Relaxed structures: SnGe9Si6

One point defect at a time was put into SnGe9Si6: Si vacancy (site 5 of 6); Ge vacancy (site 8 of 9). The perfect cell has 48 atoms. Its lattice was held, and the atoms relaxed.

A neutral Si vacancy (site 5 of 6) in SnGe9Si6 (P3m1), 48-atom cell, relaxed in PBE (Quantum ESPRESSO):
{"group": "P31m", "cell": {"a": 6.962, "c": 26.421}, "sites": [["Ge", "1a", 0, 0, 0.0511], ["Ge", "1a", 0, 0, 0.2069], ["Ge", "1a", 0, 0, 0.4702], ["Ge", "1a", 0, 0, 0.7077], ["Ge", "1a", 0, 0, 0.9559], ["Ge", "2b", "1/3", "2/3", 0.0509], ["Ge", "2b", "1/3", "2/3", 0.2091], ["Ge", "2b", "1/3", "2/3", 0.4505], ["Ge", "2b", "1/3", "2/3", 0.7024], ["Ge", "2b", "1/3", "2/3", 0.9562], ["Ge", "3c", 0, 0.334, 0.0843], ["Ge", "3c", 0, 0.6643, 0.8268], ["Ge", "3c", 0, 0.6658, 0.923], ["Ge", "3c", 0, 0.6727, 0.3317], ["Si", "1a", 0, 0, 0.2988], ["Si", "1a", 0, 0, 0.7983], ["Si", "2b", "1/3", "2/3", 0.3021], ["Si", "2b", "1/3", "2/3", 0.5417], ["Si", "2b", "1/3", "2/3", 0.7948], ["Si", "3c", 0, 0.3156, 0.5582], ["Si", "3c", 0, 0.3344, 0.1776], ["Si", "3c", 0, 0.6763, 0.4255], ["Sn", "3c", 0, 0.3247, 0.6579]]}

A neutral Ge vacancy (site 8 of 9) in SnGe9Si6 (P3m1), 48-atom cell, relaxed in PBE (Quantum ESPRESSO):
{"group": "P31m", "cell": {"a": 6.962, "c": 26.421}, "sites": [["Ge", "1a", 0, 0, 0.3262], ["Ge", "1a", 0, 0, 0.8994], ["Ge", "2b", "1/3", "2/3", 0.326], ["Ge", "2b", "1/3", "2/3", 0.8285], ["Ge", "2b", "1/3", "2/3", 0.9232], ["Ge", "3c", 0, 0.3174, 0.9512], ["Ge", "3c", 0, 0.3292, 0.046], ["Ge", "3c", 0, 0.3317, 0.7182], ["Ge", "3c", 0, 0.333, 0.2034], ["Ge", "3c", 0, 0.3335, 0.4498], ["Ge", "3c", 0, 0.6651, 0.0798], ["Si", "1a", 0, 0, 0.4194], ["Si", "2b", "1/3", "2/3", 0.4193], ["Si", "3c", 0, 0.2938, 0.8099], ["Si", "3c", 0, 0.3332, 0.2957], ["Si", "3c", 0, 0.3332, 0.5424], ["Si", "3c", 0, 0.666, 0.1729], ["Si", "3c", 0, 0.6664, 0.5703], ["Sn", "3c", 0, 0.669, 0.6709]]}
